Relaxed structures: SnO

Superlattices of SnO and PbO were built with (100) interfaces. Each has n planes of Sn and then n of Pb, and n was varied. Each stands free: its atoms and lattice relaxed, so the two kinds of layer share one in-plane lattice. The two pure crystals are given unstrained, in the same structure.

SnO (P4/nmm), relaxed in r2SCAN+D3(BJ) (VASP):
{"group": "P4/nmm", "origin": 2, "cell": {"a": 3.8, "c": 4.769}, "sites": [["O", "2a", 0.25, 0.75, 0], ["Sn", "2c", 0.25, 0.25, 0.7587]]}

SnPbO2 (P4mm), 1 + 1 superlattice, relaxed in r2SCAN+D3(BJ) (VASP):
{"group": "P4mm", "cell": {"a": 3.877, "c": 4.91}, "sites": [["O", "2c", 0, 0.5, 0.9853], ["Pb", "1a", 0, 0, 0.2544], ["Sn", "1b", 0.5, 0.5, 0.7751]]}

SnPbO2 (P4mm), 1 + 1 superlattice, relaxed in rev-vdW-DF2 (VASP):
{"group": "P4mm", "cell": {"a": 3.921, "c": 4.938}, "sites": [["O", "2c", 0, 0.5, 0.9868], ["Pb", "1a", 0, 0, 0.2528], ["Sn", "1b", 0.5, 0.5, 0.7737]]}

SnPbO2 (P21/m), 2 + 2 superlattice, relaxed in r2SCAN+D3(BJ) (VASP):
{"group": "P2_1/m", "cell": {"a": 4.948, "b": 3.922, "c": 7.728, "beta": 91.28}, "sites": [["O", "2e", 0.0034, 0.25, 0.8634], ["O", "2e", 0.0108, 0.75, 0.6151], ["Pb", "2e", 0.2489, 0.25, 0.1324], ["Sn", "2e", 0.224, 0.25, 0.6256]]}

SnPbO2 (P21/m), 2 + 2 superlattice, relaxed in rev-vdW-DF2 (VASP):
{"group": "P2_1/m", "cell": {"a": 4.976, "b": 3.97, "c": 7.796, "beta": 91.17}, "sites": [["O", "2e", 0.0034, 0.25, 0.8641], ["O", "2e", 0.0118, 0.75, 0.6155], ["Pb", "2e", 0.247, 0.25, 0.1322], ["Sn", "2e", 0.2261, 0.25, 0.625]]}

SnPbO2 (Pmm2), 3 + 3 superlattice, relaxed in r2SCAN+D3(BJ) (VASP):
{"group": "Pmm2", "cell": {"a": 3.886, "b": 11.712, "c": 4.92}, "sites": [["O", "1a", 0, 0, 0.0174], ["O", "1d", 0.5, 0.5, 0.9998], ["O", "2g", 0, 0.344, 0.9854], ["O", "2h", 0.5, 0.1786, 0.9912], ["Pb", "1c", 0.5, 0, 0.7669], ["Pb", "2g", 0, 0.1758, 0.2499], ["Sn", "1b", 0, 0.5, 0.2273], ["Sn", "2h", 0.5, 0.3391, 0.7678]]}

SnPbO2 (Pmm2), 3 + 3 superlattice, relaxed in rev-vdW-DF2 (VASP):
{"group": "Pmm2", "cell": {"a": 3.932, "b": 11.824, "c": 4.952}, "sites": [["O", "1a", 0, 0, 0.017], ["O", "1d", 0.5, 0.5, 0.0014], ["O", "2g", 0, 0.3434, 0.9859], ["O", "2h", 0.5, 0.1779, 0.9916], ["Pb", "1c", 0.5, 0, 0.767], ["Pb", "2g", 0, 0.1755, 0.2483], ["Sn", "1b", 0, 0.5, 0.2286], ["Sn", "2h", 0.5, 0.3391, 0.7672]]}

SnPbO2 (P21/m), 4 + 4 superlattice, relaxed in r2SCAN+D3(BJ) (VASP):
{"group": "P2_1/m", "cell": {"a": 4.909, "b": 3.877, "c": 15.67, "beta": 90.5}, "sites": [["O", "2e", 0.0056, 0.25, 0.8002], ["O", "2e", 0.0066, 0.75, 0.6762], ["O", "2e", 0.0074, 0.75, 0.4405], ["O", "2e", 0.0176, 0.25, 0.0657], ["Pb", "2e", 0.2355, 0.25, 0.9337], ["Pb", "2e", 0.2544, 0.25, 0.1978], ["Sn", "2e", 0.2252, 0.25, 0.6802], ["Sn", "2e", 0.236, 0.25, 0.4417]]}

SnPbO2 (P21/m), 4 + 4 superlattice, relaxed in rev-vdW-DF2 (VASP):
{"group": "P2_1/m", "cell": {"a": 4.945, "b": 3.928, "c": 15.793, "beta": 90.44}, "sites": [["O", "2e", 0.0052, 0.25, 0.8008], ["O", "2e", 0.0077, 0.75, 0.6768], ["O", "2e", 0.0085, 0.75, 0.4403], ["O", "2e", 0.0162, 0.25, 0.0656], ["Pb", "2e", 0.2355, 0.25, 0.9338], ["Pb", "2e", 0.2519, 0.25, 0.1973], ["Sn", "2e", 0.2268, 0.25, 0.6803], ["Sn", "2e", 0.2359, 0.25, 0.4414]]}

PbO (P4/nmm), relaxed in r2SCAN+D3(BJ) (VASP):
{"group": "P4/nmm", "origin": 2, "cell": {"a": 3.992, "c": 5.033}, "sites": [["O", "2a", 0.25, 0.75, 0], ["Pb", "2c", 0.25, 0.25, 0.7643]]}
